Relaxed structures: WNiSi

The outermost plane of W on both faces of a (001) film of WNiSi was replaced by Ti, Co or Mo. The film has 18 atoms in its cell. They relaxed, at the in-plane lattice that an earlier step gave it.

A (001) film of WNiSi, about 10 Å thick (on the ordered crystal's own axes), relaxed in PBEsol:
18
Lattice="5.9913 0 0 0 3.6033 0 0 0 22.2636" pbc="T T F"
Si 4.817 0.901 6.52
W 2.929 2.702 6.743
Ni 0.941 0.901 7.243
Ni 5.105 2.702 8.111
Si 1.31 2.702 8.564
W 3.245 0.901 8.684
W 0.12 0.901 9.929
Si 4.338 2.702 10.291
Ni 2.106 2.702 10.677
Ni 3.885 0.901 11.587
Si 1.653 0.901 11.973
W 5.871 2.702 12.334
W 2.746 2.702 13.58
Si 4.681 0.901 13.699
Ni 0.886 0.901 14.152
Ni 5.05 2.702 15.021
W 3.062 0.901 15.521
Si 1.174 2.702 15.743

A (001) film of WNiSi, about 10 Å thick (on the ordered crystal's own axes), relaxed in r2SCAN:
18
Lattice="5.9913 0 0 0 3.6033 0 0 0 22.2636" pbc="T T F"
Si 4.814 0.901 6.5
W 2.924 2.702 6.721
Ni 0.929 0.901 7.234
Ni 5.11 2.702 8.098
Si 1.312 2.702 8.553
W 3.245 0.901 8.677
W 0.124 0.901 9.927
Si 4.337 2.702 10.286
Ni 2.109 2.702 10.676
Ni 3.882 0.901 11.588
Si 1.654 0.901 11.978
W 5.867 2.702 12.337
W 2.746 2.702 13.587
Si 4.68 0.901 13.71
Ni 0.882 0.901 14.165
Ni 5.063 2.702 15.029
W 3.068 0.901 15.543
Si 1.178 2.702 15.763

A (001) film of WNiSi, about 10 Å thick (on the ordered crystal's own axes), with Ti for the outermost W, relaxed in PBEsol:
18
Lattice="5.9913 0 0 0 3.6033 0 0 0 22.2238" pbc="T T F"
Si 4.728 0.901 6.575
Ti 2.857 2.702 6.572
Ni 0.865 0.901 7.29
Ni 5.099 2.702 8.036
Si 1.333 2.702 8.541
W 3.207 0.901 8.726
W 0.137 0.901 9.94
Si 4.321 2.702 10.214
Ni 2.088 2.702 10.679
Ni 3.903 0.901 11.545
Si 1.671 0.901 12.01
W 5.855 2.702 12.284
W 2.784 2.702 13.497
Si 4.659 0.901 13.682
Ni 0.892 0.901 14.188
Ni 5.126 2.702 14.934
Si 1.264 2.702 15.649
Ti 3.135 0.901 15.652

A (001) film of WNiSi, about 10 Å thick (on the ordered crystal's own axes), with Ti for the outermost W, relaxed in r2SCAN:
18
Lattice="5.9913 0 0 0 3.6033 0 0 0 22.2238" pbc="T T F"
Ti 2.851 2.702 6.54
Si 4.728 0.901 6.554
Ni 0.861 0.901 7.277
Ni 5.105 2.702 8.017
Si 1.333 2.702 8.532
W 3.211 0.901 8.718
W 0.14 0.901 9.936
Si 4.32 2.702 10.207
Ni 2.091 2.702 10.678
Ni 3.9 0.901 11.546
Si 1.672 0.901 12.017
W 5.852 2.702 12.288
W 2.781 2.702 13.506
Si 4.658 0.901 13.692
Ni 0.886 0.901 14.207
Ni 5.13 2.702 14.947
Ti 3.141 0.901 15.684
Si 1.263 2.702 15.67

A (001) film of WNiSi, about 10 Å thick (on the ordered crystal's own axes), with Co for the outermost W, spin-polarized, relaxed in PBEsol:
18
Lattice="5.9913 0 0 0 3.6033 0 0 0 22.2238" pbc="T T F"
Si 4.502 0.901 6.723
Co 2.975 2.702 6.947
Ni 0.753 0.901 7.25
Ni 5.084 2.702 8.123
Si 1.308 2.702 8.439
W 3.121 0.901 8.842
W 0.116 0.901 9.945
Si 4.302 2.702 10.267
Ni 2.051 2.702 10.626
Ni 3.941 0.901 11.598
Si 1.69 0.901 11.957
W 5.875 2.702 12.279
W 2.87 2.702 13.382
Si 4.683 0.901 13.785
Ni 0.907 0.901 14.101
Ni 5.238 2.702 14.973
Co 3.017 0.901 15.277
Si 1.489 2.702 15.501

A (001) film of WNiSi, about 10 Å thick (on the ordered crystal's own axes), with Co for the outermost W, spin-polarized, relaxed in r2SCAN (doubtful):
18
Lattice="5.9913 0 0 0 3.6033 0 0 0 22.2238" pbc="T T F"
Si 4.541 0.901 6.728
Co 2.939 2.702 6.836
Ni 0.76 0.901 7.247
Ni 5.09 2.702 8.084
Si 1.314 2.702 8.443
W 3.128 0.901 8.844
W 0.122 0.901 9.943
Si 4.302 2.702 10.244
Ni 2.055 2.702 10.636
Ni 3.937 0.901 11.588
Si 1.689 0.901 11.98
W 5.87 2.702 12.281
W 2.864 2.702 13.379
Si 4.677 0.901 13.781
Ni 0.901 0.901 14.14
Ni 5.231 2.702 14.977
Co 3.052 0.901 15.388
Si 1.45 2.702 15.495

A (001) film of WNiSi, about 10 Å thick (on the ordered crystal's own axes), with Mo for the outermost W, relaxed in PBEsol:
18
Lattice="5.9913 0 0 0 3.6033 0 0 0 22.2238" pbc="T T F"
Si 4.782 0.901 6.529
Mo 2.916 2.702 6.704
Ni 0.895 0.901 7.262
Ni 5.098 2.702 8.097
Si 1.314 2.702 8.533
W 3.233 0.901 8.675
W 0.119 0.901 9.929
Si 4.327 2.702 10.264
Ni 2.1 2.702 10.651
Ni 3.891 0.901 11.572
Si 1.665 0.901 11.96
W 5.873 2.702 12.295
W 2.759 2.702 13.549
Si 4.677 0.901 13.691
Ni 0.893 0.901 14.127
Ni 5.096 2.702 14.961
Mo 3.076 0.901 15.52
Si 1.21 2.702 15.695

A (001) film of WNiSi, about 10 Å thick (on the ordered crystal's own axes), with Mo for the outermost W, relaxed in r2SCAN:
18
Lattice="5.9913 0 0 0 3.6033 0 0 0 22.2238" pbc="T T F"
Si 4.776 0.901 6.51
Mo 2.907 2.702 6.677
Ni 0.88 0.901 7.256
Ni 5.1 2.702 8.084
Si 1.313 2.702 8.522
W 3.23 0.901 8.669
W 0.122 0.901 9.929
Si 4.324 2.702 10.257
Ni 2.102 2.702 10.65
Ni 3.89 0.901 11.574
Si 1.667 0.901 11.966
W 5.869 2.702 12.295
W 2.762 2.702 13.555
Si 4.678 0.901 13.702
Ni 0.891 0.901 14.14
Ni 5.112 2.702 14.968
Mo 3.085 0.901 15.547
Si 1.215 2.702 15.714
